Relaxed structures: V3Co

One point defect at a time was put into V3Co: Co vacancy; V-on-Co antisite. The perfect cell has 32 atoms. Its lattice was held, and the atoms relaxed.

A neutral Co vacancy in V3Co (Pm-3n), 32-atom cell, relaxed in PBEsol (VASP):
{"group": "Im-3", "cell": {"a": 9.181}, "sites": [["Co", "6b", 0, 0, 0.5], ["Co", "8c", 0.25, 0.25, 0.25], ["V", "24g", 0, 0.2515, 0.3747], ["V", "24g", 0, 0.2516, 0.1248]]}

A neutral V-on-Co antisite in V3Co (Pm-3n), 32-atom cell, relaxed in PBEsol (VASP):
{"group": "Im-3", "cell": {"a": 9.181}, "sites": [["Co", "6b", 0, 0, 0.5], ["Co", "8c", 0.25, 0.25, 0.25], ["V", "2a", 0, 0, 0], ["V", "24g", 0, 0.2506, 0.3764], ["V", "24g", 0, 0.2509, 0.1268]]}
